Relaxed structures: Mg3AgIn

One point defect at a time was put into Mg3AgIn: Mg vacancy (14-fold site); Ag vacancy; Ag-on-In antisite. The perfect cell has 30 atoms. Its lattice was held, and the atoms relaxed.

Mg3AgIn (Pm-3m), relaxed in r2SCAN:
{"group": "Pm-3m", "cell": {"a": 6.808}, "sites": [["Ag", "3c", 0, 0.5, 0.5], ["In", "3d", 0, 0, 0.5], ["Mg", "1a", 0, 0, 0], ["Mg", "8g", 0.2704, 0.2704, 0.2704]]}

Mg3AgIn (Pm-3m), relaxed in PBEsol:
{"group": "Pm-3m", "cell": {"a": 6.78}, "sites": [["Ag", "3c", 0, 0.5, 0.5], ["In", "3d", 0, 0, 0.5], ["Mg", "1a", 0, 0, 0], ["Mg", "8g", 0.2713, 0.2713, 0.2713]]}

A neutral Mg vacancy (14-fold site) in Mg3AgIn (Pm-3m), 30-atom cell, relaxed in r2SCAN:
{"group": "Fm-3m", "cell": {"a": 13.615}, "sites": [["Ag", "24d", 0, 0.25, 0.25], ["In", "24e", 0, 0, 0.2657], ["Mg", "4b", 0, 0, 0.5], ["Mg", "32f", 0.121, 0.121, 0.121], ["Mg", "32f", 0.1484, 0.1484, 0.3516]]}

A neutral Mg vacancy (14-fold site) in Mg3AgIn (Pm-3m), 30-atom cell, relaxed in PBEsol:
{"group": "Fm-3m", "cell": {"a": 13.56}, "sites": [["Ag", "24d", 0, 0.25, 0.25], ["In", "24e", 0, 0, 0.27], ["Mg", "4b", 0, 0, 0.5], ["Mg", "32f", 0.1193, 0.1193, 0.1193], ["Mg", "32f", 0.1531, 0.1531, 0.3469]]}

A neutral Ag vacancy in Mg3AgIn (Pm-3m), 30-atom cell, relaxed in r2SCAN:
{"group": "I4/mmm", "cell": {"a": 9.627, "c": 13.615}, "sites": [["Ag", "2b", 0, 0, 0.5], ["Ag", "8f", 0.25, 0.25, 0.25], ["In", "4d", 0, 0.5, 0.25], ["In", "8h", 0.2492, 0.2492, 0], ["Mg", "4c", 0, 0.5, 0], ["Mg", "16n", 0, 0.2288, 0.3647], ["Mg", "16n", 0, 0.2301, 0.1331]]}

A neutral Ag vacancy in Mg3AgIn (Pm-3m), 30-atom cell, relaxed in PBEsol:
{"group": "I4/mmm", "cell": {"a": 9.588, "c": 13.56}, "sites": [["Ag", "2b", 0, 0, 0.5], ["Ag", "8f", 0.25, 0.25, 0.25], ["In", "4d", 0, 0.5, 0.25], ["In", "8h", 0.2497, 0.2497, 0.5], ["Mg", "4c", 0, 0.5, 0], ["Mg", "16n", 0, 0.2279, 0.3636], ["Mg", "16n", 0, 0.2289, 0.133]]}

A neutral Ag-on-In antisite in Mg3AgIn (Pm-3m), 30-atom cell, relaxed in r2SCAN:
{"group": "I4/mmm", "cell": {"a": 9.627, "c": 13.615}, "sites": [["Ag", "2a", 0, 0, 0], ["Ag", "4d", 0, 0.5, 0.25], ["Ag", "8h", 0.2493, 0.2493, 0], ["In", "2b", 0, 0, 0.5], ["In", "8f", 0.25, 0.25, 0.25], ["Mg", "4e", 0, 0, 0.2573], ["Mg", "16n", 0, 0.2561, 0.1138], ["Mg", "16n", 0, 0.2781, 0.3868]]}

A neutral Ag-on-In antisite in Mg3AgIn (Pm-3m), 30-atom cell, relaxed in PBEsol:
{"group": "I4/mmm", "cell": {"a": 9.588, "c": 13.56}, "sites": [["Ag", "2a", 0, 0, 0], ["Ag", "4d", 0, 0.5, 0.25], ["Ag", "8h", 0.2495, 0.2495, 0], ["In", "2b", 0, 0, 0.5], ["In", "8f", 0.25, 0.25, 0.25], ["Mg", "4e", 0, 0, 0.2584], ["Mg", "16n", 0, 0.2561, 0.1134], ["Mg", "16n", 0, 0.2799, 0.3875]]}
